Relaxed structures: Zn4S2SeTe

In Zn4S2SeTe, a fraction x of the Zn atoms was replaced by Mg. Every composition used one cell of 8 atoms with 4 of these sites, and the atoms and the lattice relaxed.

Zn4S2SeTe (Pm), relaxed in vdW-DF3-opt1 (Quantum ESPRESSO):
{"group": "Pm", "cell": {"a": 6.516, "b": 3.967, "c": 6.857, "beta": 90.08}, "sites": [["S", "1a", 0.1246, 0, 0.334], ["S", "1a", 0.6256, 0, 0.6589], ["Se", "1b", 0.6239, 0.5, 0.1738], ["Te", "1b", 0.1296, 0.5, 0.8341], ["Zn", "1a", 0.4857, 0, 0.3422], ["Zn", "1a", 0.9812, 0, 0.6419], ["Zn", "1b", 0.0001, 0.5, 0.192], ["Zn", "1b", 0.5293, 0.5, 0.8232]]}

Zn4S2SeTe (Pm), relaxed in PBEsol+D3(BJ) (SIESTA):
{"group": "Pm", "cell": {"a": 6.405, "b": 3.929, "c": 6.78, "beta": 90.06}, "sites": [["S", "1a", 0.1246, 0, 0.3307], ["S", "1a", 0.6241, 0, 0.6608], ["Se", "1b", 0.6225, 0.5, 0.1753], ["Te", "1b", 0.1282, 0.5, 0.8332], ["Zn", "1a", 0.4857, 0, 0.3456], ["Zn", "1a", 0.9809, 0, 0.6368], ["Zn", "1b", 0.0015, 0.5, 0.1941], ["Zn", "1b", 0.5325, 0.5, 0.8234]]}

MgZn3S2SeTe (Pm), relaxed in r2SCAN (our DFT code):
{"group": "Pm", "cell": {"a": 6.636, "b": 4.012, "c": 7.013, "beta": 90.6}, "sites": [["Mg", "1a", 0.9763, 0, 0.6363], ["S", "1a", 0.1311, 0, 0.3265], ["S", "1a", 0.612, 0, 0.6598], ["Se", "1b", 0.6288, 0.5, 0.1756], ["Te", "1b", 0.1346, 0.5, 0.8446], ["Zn", "1a", 0.4878, 0, 0.3396], ["Zn", "1b", 0.0033, 0.5, 0.1896], ["Zn", "1b", 0.5262, 0.5, 0.8281]]}

MgZn3S2SeTe (Pm), relaxed in PBEsol (our DFT code):
{"group": "Pm", "cell": {"a": 6.601, "b": 3.982, "c": 6.972, "beta": 90.72}, "sites": [["Mg", "1a", 0.9754, 0, 0.6354], ["S", "1a", 0.1323, 0, 0.3252], ["S", "1a", 0.6097, 0, 0.6599], ["Se", "1b", 0.6292, 0.5, 0.1754], ["Te", "1b", 0.1354, 0.5, 0.8461], ["Zn", "1a", 0.488, 0, 0.3393], ["Zn", "1b", 0.0031, 0.5, 0.1906], ["Zn", "1b", 0.5269, 0.5, 0.8281]]}

MgZn3S2SeTe (Pm), relaxed in vdW-DF3-opt1 (Quantum ESPRESSO):
{"group": "Pm", "cell": {"a": 6.618, "b": 3.99, "c": 6.976, "beta": 90.65}, "sites": [["Mg", "1a", 0.9757, 0, 0.6358], ["S", "1a", 0.1318, 0, 0.3263], ["S", "1a", 0.6115, 0, 0.6596], ["Se", "1b", 0.6289, 0.5, 0.1754], ["Te", "1b", 0.135, 0.5, 0.8448], ["Zn", "1a", 0.4874, 0, 0.3394], ["Zn", "1b", 0.0027, 0.5, 0.1907], ["Zn", "1b", 0.527, 0.5, 0.828]]}

Mg2Zn2S2SeTe (Pm), relaxed in r2SCAN (our DFT code):
{"group": "Pm", "cell": {"a": 6.603, "b": 4.126, "c": 7.117, "beta": 90.28}, "sites": [["Mg", "1b", 0.0006, 0.5, 0.8017], ["Mg", "1b", 0.5417, 0.5, 0.1792], ["S", "1a", 0.1289, 0, 0.6596], ["S", "1a", 0.6294, 0, 0.3521], ["Se", "1b", 0.6102, 0.5, 0.817], ["Te", "1b", 0.1184, 0.5, 0.1756], ["Zn", "1a", 0.4862, 0, 0.6548], ["Zn", "1a", 0.9847, 0, 0.36]]}

Mg2Zn2S2SeTe (Pm), relaxed in PBEsol (our DFT code):
{"group": "Pm", "cell": {"a": 6.552, "b": 4.113, "c": 7.094, "beta": 90.33}, "sites": [["Mg", "1b", 0.0008, 0.5, 0.8012], ["Mg", "1b", 0.5444, 0.5, 0.1793], ["S", "1a", 0.1294, 0, 0.6586], ["S", "1a", 0.6293, 0, 0.3538], ["Se", "1b", 0.6079, 0.5, 0.816], ["Te", "1b", 0.1176, 0.5, 0.1761], ["Zn", "1a", 0.486, 0, 0.6548], ["Zn", "1a", 0.9848, 0, 0.3602]]}

Mg2Zn2S2SeTe (Pm), relaxed in vdW-DF3-opt1 (Quantum ESPRESSO):
{"group": "Pm", "cell": {"a": 6.58, "b": 4.113, "c": 7.083, "beta": 90.3}, "sites": [["Mg", "1b", 0.0004, 0.5, 0.8014], ["Mg", "1b", 0.5427, 0.5, 0.179], ["S", "1a", 0.129, 0, 0.6603], ["S", "1a", 0.6289, 0, 0.352], ["Se", "1b", 0.6099, 0.5, 0.8165], ["Te", "1b", 0.1193, 0.5, 0.1754], ["Zn", "1a", 0.4856, 0, 0.6549], ["Zn", "1a", 0.9841, 0, 0.3605]]}

Mg2Zn2S2SeTe (Pm), relaxed in PBEsol+D3(BJ) (SIESTA):
{"group": "Pm", "cell": {"a": 6.458, "b": 4.123, "c": 6.998, "beta": 90.69}, "sites": [["Mg", "1b", 0.0001, 0.5, 0.8038], ["Mg", "1b", 0.5474, 0.5, 0.1745], ["S", "1a", 0.1293, 0, 0.6658], ["S", "1a", 0.6283, 0, 0.349], ["Se", "1b", 0.6051, 0.5, 0.8102], ["Te", "1b", 0.1178, 0.5, 0.1811], ["Zn", "1a", 0.4866, 0, 0.6505], ["Zn", "1a", 0.9855, 0, 0.3651]]}

Mg3ZnS2SeTe (Pm), relaxed in PBEsol (our DFT code):
{"group": "Pm", "cell": {"a": 6.649, "b": 4.173, "c": 7.162, "beta": 90.63}, "sites": [["Mg", "1a", 0.4848, 0, 0.6527], ["Mg", "1b", 0.545, 0.5, 0.1775], ["Mg", "1b", 0.9995, 0.5, 0.8068], ["S", "1a", 0.1145, 0, 0.6603], ["S", "1a", 0.6347, 0, 0.3407], ["Se", "1b", 0.6137, 0.5, 0.8246], ["Te", "1b", 0.1223, 0.5, 0.1805], ["Zn", "1a", 0.9853, 0, 0.357]]}

Mg3ZnS2SeTe (Pm), relaxed in vdW-DF3-opt1 (Quantum ESPRESSO):
{"group": "Pm", "cell": {"a": 6.671, "b": 4.167, "c": 7.152, "beta": 90.56}, "sites": [["Mg", "1a", 0.4845, 0, 0.6534], ["Mg", "1b", 0.544, 0.5, 0.1776], ["Mg", "1b", 0.9988, 0.5, 0.8063], ["S", "1a", 0.1157, 0, 0.6613], ["S", "1a", 0.6337, 0, 0.341], ["Se", "1b", 0.6149, 0.5, 0.8246], ["Te", "1b", 0.1237, 0.5, 0.1789], ["Zn", "1a", 0.9847, 0, 0.3569]]}

Mg4S2SeTe (Pm), relaxed in r2SCAN (our DFT code):
{"group": "Pm", "cell": {"a": 6.772, "b": 4.216, "c": 7.295, "beta": 90.14}, "sites": [["Mg", "1a", 0.4867, 0, 0.3428], ["Mg", "1a", 0.9818, 0, 0.6392], ["Mg", "1b", 0.0015, 0.5, 0.1916], ["Mg", "1b", 0.54, 0.5, 0.8257], ["S", "1a", 0.1208, 0, 0.3319], ["S", "1a", 0.6215, 0, 0.6592], ["Se", "1b", 0.6198, 0.5, 0.1765], ["Te", "1b", 0.1279, 0.5, 0.8331]]}

Mg4S2SeTe (Pm), relaxed in PBEsol (our DFT code):
{"group": "Pm", "cell": {"a": 6.728, "b": 4.213, "c": 7.284, "beta": 90.16}, "sites": [["Mg", "1a", 0.4865, 0, 0.343], ["Mg", "1a", 0.9821, 0, 0.6389], ["Mg", "1b", 0.0017, 0.5, 0.1918], ["Mg", "1b", 0.5429, 0.5, 0.8257], ["S", "1a", 0.12, 0, 0.331], ["S", "1a", 0.6202, 0, 0.6594], ["Se", "1b", 0.6185, 0.5, 0.1767], ["Te", "1b", 0.1281, 0.5, 0.8333]]}

Mg4S2SeTe (Pm), relaxed in vdW-DF3-opt1 (Quantum ESPRESSO):
{"group": "Pm", "cell": {"a": 6.749, "b": 4.205, "c": 7.269, "beta": 90.17}, "sites": [["Mg", "1a", 0.486, 0, 0.3429], ["Mg", "1a", 0.9816, 0, 0.639], ["Mg", "1b", 0.0013, 0.5, 0.1919], ["Mg", "1b", 0.5415, 0.5, 0.8256], ["S", "1a", 0.1206, 0, 0.3313], ["S", "1a", 0.621, 0, 0.6593], ["Se", "1b", 0.6193, 0.5, 0.1768], ["Te", "1b", 0.1287, 0.5, 0.8333]]}

Mg4S2SeTe (Pm), relaxed in PBEsol+D3(BJ) (SIESTA):
{"group": "Pm", "cell": {"a": 6.662, "b": 4.216, "c": 7.239, "beta": 90.14}, "sites": [["Mg", "1a", 0.487, 0, 0.3426], ["Mg", "1a", 0.9828, 0, 0.6395], ["Mg", "1b", 0.0021, 0.5, 0.1907], ["Mg", "1b", 0.5457, 0.5, 0.8268], ["S", "1a", 0.1187, 0, 0.3291], ["S", "1a", 0.6181, 0, 0.6608], ["Se", "1b", 0.6171, 0.5, 0.1782], ["Te", "1b", 0.1284, 0.5, 0.8321]]}
